Computed properties of USi2 (Cmmm)

This crystal was derived from UGe2 (Cmmm) by replacing Ge by Si.

PBEsol: plane-wave DFT (our DFT code), gave the structure
HSE06: hybrid DFT (our DFT code), at the PBEsol geometry
PET-OMat-S: machine-learned potential, relaxed for itself

Computing times, on virtual CPUs of a shared AMD EPYC server
Method | k-points | One run
PBEsol (our DFT code) | 9×9×9 | 40 s on 1 CPU
r2SCAN (VASP) | 9×9×9 | not given
TASK (VASP) | 9×9×9 | not given
HSE06 (our DFT code) | 7×7×7 | 2.6 min on 8 CPUs
PET-OMat-S | n/a | under 1 s on 1 CPU
One run is the wall time to compute the 6-atom cell from scratch, at fixed geometry with those k-points, plus any analysis of its bands, orbitals and charges, which differs between methods.

A machine-learned potential finds that this structure, once disturbed, distorts and gains at least 68 meV per atom. Spin-orbit coupling is left out of the properties listed below, though it is strong in a 5f shell. Spin-orbit coupling splits 5f bands by about 1 eV, so the gaps, masses and densities of states of a method without it are rough. PBEsol: Without a Hubbard U, the 5f levels lie too near the Fermi level, and PBEsol's volumes for magnetic 5f compounds are typically 4 to 5% below the measured ones. HSE06: A partly filled 5f shell can settle in one of several states, which need not be the lowest, nor the same in every cell. HSE06 tends to make a metal's bands too wide and its moments too large, so a GGA is often nearer to measurement. The density of states is a broadened average over interpolated bands, and can be 20% or more from the value at the Fermi level itself.

{"space_group": "Cmmm (No. 65)", "abc_angstrom": [3.737, 11.781, 4.334], "angles": [90, 90, 90], "sites": [["Si", "2c", 0, 0.5, 0.5], ["Si", "2a", 0, 0, 0], ["Si", "4i", 0, 0.3382, 0], ["U", "4j", 0, 0.1717, 0.5]]}

Formation energy (eV/atom): PBEsol gives −0.322, PET-OMat-S gives −0.257
Volume per atom (Å³): PBEsol gives 15.90, PET-OMat-S gives 16.46
Density of states at E_F (states/eV per atom): PBEsol gives 0.93, HSE06 gives 0.48

It has no band gap in PBEsol, and the states at the Fermi level are mainly U f. It has none in HSE06 either.

A sample of this composition has been made, with a cell that fits I41/amd (quoted by Nentwich et al., 2020).

At 0 K, PET-OMat-S finds it unstable, with imaginary vibration at the zone centre (down to 54i cm⁻¹).